Relaxed structures: YNbN2S

A uniaxial stress strained YNbN2S along [0001]. Positive strain is tensile. Indices refer to the conventional cell of the ordered crystal (P-6m2). The atoms and the rest of the lattice relaxed, so that the only stress is the imposed one.

YNbN2S (P-6m2), -0.5% uniaxial strain along [0001], relaxed in PBEsol (VASP):
{"group": "P-6m2", "cell": {"a": 3.646, "c": 12.587}, "sites": [["N", "2h", "1/3", "2/3", 0.2071], ["N", "2i", "2/3", "1/3", 0.3436], ["Nb", "2h", "1/3", "2/3", 0.3575], ["S", "1a", 0, 0, 0], ["S", "1b", 0, 0, 0.5], ["Y", "2i", "2/3", "1/3", 0.1499]]}

YNbN2S (P-6m2), +0.5% uniaxial strain along [0001], relaxed in PBEsol (VASP):
{"group": "P-6m2", "cell": {"a": 3.637, "c": 12.713}, "sites": [["N", "2h", "1/3", "2/3", 0.2076], ["N", "2i", "2/3", "1/3", 0.3431], ["Nb", "2h", "1/3", "2/3", 0.3568], ["S", "1a", 0, 0, 0], ["S", "1b", 0, 0, 0.5], ["Y", "2i", "2/3", "1/3", 0.1498]]}

YNbN2S (P-6m2), +1% uniaxial strain along [0001], relaxed in PBEsol (VASP):
{"group": "P-6m2", "cell": {"a": 3.632, "c": 12.777}, "sites": [["N", "2h", "1/3", "2/3", 0.2078], ["N", "2i", "2/3", "1/3", 0.3429], ["Nb", "2h", "1/3", "2/3", 0.3565], ["S", "1a", 0, 0, 0], ["S", "1b", 0, 0, 0.5], ["Y", "2i", "2/3", "1/3", 0.1497]]}

YNbN2S (P-6m2), +1% uniaxial strain along [0001], other dimensions held, relaxed in PBEsol (VASP):
{"group": "P-6m2", "cell": {"a": 3.641, "c": 12.777}, "sites": [["N", "2h", "1/3", "2/3", 0.2078], ["N", "2i", "2/3", "1/3", 0.3428], ["Nb", "2h", "1/3", "2/3", 0.3565], ["S", "1a", 0, 0, 0], ["S", "1b", 0, 0, 0.5], ["Y", "2i", "2/3", "1/3", 0.1499]]}
